Pt2CuAg (P4/mmm)

Pt2CuAg was derived from Pt2CuAl (P4/mmm) by replacing Al by Ag.

Method
VASP relaxed the cell in r2SCAN, with PBE PAW potentials (Cu, Ag, Pt), a 500 eV cutoff, Gaussian smearing of 0.1 eV. That geometry also served for all-electron LDA (VWN) (FLEUR). A copy was also relaxed with PBEsol (VASP) and the machine-learned potential MACE-MPA-0.

Computing times, on virtual CPUs of a shared Intel Xeon server
Method | k-points | One run
r2SCAN (VASP) | 10×10×12 | not given
r2SCAN (GPAW) | 10×10×12 | 93 s on 8 CPUs
PBEsol (VASP) | 10×10×12 | not given
LDA (VWN) (FLEUR) | 10×10×12 | not given
rSCAN (VASP) | 10×10×12 | not given
MACE-MPA-0 | n/a | under 1 s on 1 CPU
One run is the wall time to compute the 4-atom cell from scratch, at fixed geometry with those k-points, plus any analysis of its bands, orbitals and charges, which differs between methods.

A machine-learned potential finds that this structure, once disturbed, distorts and gains at least 30 meV per atom. The Fermi velocity is from interpolated bands, which at times puts it 10 to 20% too low. The density of states is a broadened average over interpolated bands, and can be 20% or more from the value at the Fermi level itself.

Properties
Property | r2SCAN | PBEsol | MACE-MPA-0 | LDA (VWN)
Formation energy (eV/atom) | −0.014 | 0.019 | 0.000 | n/a
Volume per atom (Å³) | 14.95 | 14.57 | 15.25 | n/a
Bulk modulus (GPa) | n/a | 205 | 154 | n/a
Density of states at E_F (states/eV per atom) | 0.69 | 0.86 | n/a | 0.86
Shear modulus (GPa) | n/a | 53 | 50 | n/a
Debye temperature from elasticity (K) | n/a | 251 | 244 | n/a
Highest phonon at Γ (cm⁻¹) | 205 | 215 | 181 | n/a
Mean Fermi velocity (10⁵ m/s) | 4.7 | 4.0 | n/a | 4.0

It has no band gap in r2SCAN, and the states at the Fermi level are mainly Pt d.

Stability
At 0 K, r2SCAN finds no imaginary vibration at the zone centre.

Structure
The crystal is tetragonal (P4/mmm). Its primitive cell in POSCAR format:
Pt2CuAg
1.0
3.8652 0 0
0 3.8652 0
0 0 4.0033
Ag Cu Pt
1 1 2
Direct
0 0 0
0.5 0.5 0
0 0.5 0.5
0.5 0 0.5